Crystal record: MgPd6Zn5 (Cmmm)

The starting structure is a calculated one from the Alexandria database (agm006102752).

Method
We optimised the atoms and lattice with plane-wave r2SCAN in our DFT code, keeping the symmetry. We then ran the hybrid HSE06 (our DFT code) on the result. For comparison we relaxed it with PBEsol (our DFT code) and the machine-learned potential PET-OMAD-S.

Computing times, on virtual CPUs of a shared AMD EPYC server
Method | k-points | One run
r2SCAN (our DFT code) | 8×8×5 | 2.3 min on 1 CPU
r2SCAN (VASP) | 8×8×5 | not given
PBEsol (our DFT code) | 8×8×5 | 86 s on 1 CPU
r2SCAN+D3(BJ) (our DFT code) | 8×8×5 | 80 s on 1 CPU
HSE06 (our DFT code) | 8×8×5 | 3.2 min on 12 CPUs
PET-OMAD-S | n/a | under 1 s on 1 CPU
One run is the wall time to compute the 12-atom cell from scratch, at fixed geometry with those k-points, plus any analysis of its bands, orbitals and charges, which differs between methods.

HSE06 tends to make a metal's bands too wide and its moments too large, so a GGA is often nearer to measurement. The density of states is a broadened average over interpolated bands, and can be 20% or more from the value at the Fermi level itself.

Structure
The crystal is orthorhombic (Cmmm). Its primitive cell in fractional coordinates:
a, b, c = 6.525, 6.525, 6.668 Å; α, β, γ = 90°, 90°, 143.24°
Mg 0 0 0
Zn 0 0 0.5
Zn 0.6673 0.3327 0
Zn 0.3327 0.6673 0
Zn 0.666 0.334 0.5
Zn 0.334 0.666 0.5
Pd 0.5 0.5 0.2559
Pd 0.5 0.5 0.7441
Pd 0.8317 0.1683 0.2537
Pd 0.1683 0.8317 0.7463
Pd 0.1683 0.8317 0.2537
Pd 0.8317 0.1683 0.7463

Stability
At 0 K, PBEsol finds no imaginary vibration at the zone centre.

Properties
Property | Method and value
Formation energy (eV/atom) | r2SCAN gives −0.621, PBEsol gives −0.601, PET-OMAD-S gives −0.610
Volume per atom (Å³) | r2SCAN gives 14.16, PBEsol gives 13.95, PET-OMAD-S gives 13.96
Bulk modulus (GPa) | PBEsol gives 155, PET-OMAD-S gives 142
Density of states within 0.4 eV of E_F (states/eV per atom) | r2SCAN gives 0.25, HSE06 gives 0.20, PBEsol gives 0.25
Shear modulus (GPa) | PBEsol gives 59, PET-OMAD-S gives 56
Debye temperature from elasticity (K) | PBEsol gives 340, PET-OMAD-S gives 332

It has no band gap in r2SCAN. It has none in HSE06 either.